Monoclinic Ru4Cu3Al3 from first principles

The starting structure is that of Ru2Al3 (I4/mmm), with half of the Al replaced by Cu in one ordered arrangement.

How was it computed?
We optimised the atoms and lattice with plane-wave r2SCAN in VASP, keeping the symmetry. For comparison we relaxed it with the machine-learned potential PET-OMat-S.

Computing times, on virtual CPUs of a shared Intel Xeon server
Method | k-points | One run
r2SCAN (VASP) | 11×6×11 | not given
r2SCAN (GPAW) | 11×6×11 | 36 min on 8 CPUs
PET-OMat-S | n/a | under 1 s on 1 CPU
One run is the wall time to compute the 10-atom cell from scratch, at fixed geometry with those k-points, plus any analysis of its bands, orbitals and charges, which differs between methods.

The density of states is a broadened average over interpolated bands, and can be 20% or more from the value at the Fermi level itself. The k-mesh alone can make changes of about 3% in the density of states, so its trend here is hardly resolved.

Where are the atoms?
The crystal is monoclinic (Cm). Its primitive cell in fractional coordinates:
a, b, c = 2.888, 6.065, 7.779 Å; α, β, γ = 102.12°, 100.7°, 90°
Al 0.0142 0.468 0.0284
Al 0.209 0.064 0.418
Al 0.7879 0.4335 0.5758
Cu 0.9874 0.0248 0.9748
Cu 0.1934 0.6357 0.3868
Cu 0.8115 0.8735 0.6231
Ru 0.4128 0.6743 0.8255
Ru 0.5845 0.8194 0.1689
Ru 0.3828 0.2271 0.7655
Ru 0.6166 0.2796 0.2332

What is known of its stability?
At 0 K, PET-OMat-S finds a vibration that is very soft or unstable.

What does the calculation predict?
Formation energy (eV/atom): r2SCAN gives −0.172, PET-OMat-S gives −0.150
Volume per atom (Å³): r2SCAN gives 13.08, PET-OMat-S gives 13.29
Bulk modulus (GPa): PET-OMat-S gives 173
Density of states at E_F (states/eV per atom): r2SCAN gives 0.86

It has no band gap in r2SCAN, and the states at the Fermi level are mainly Ru d.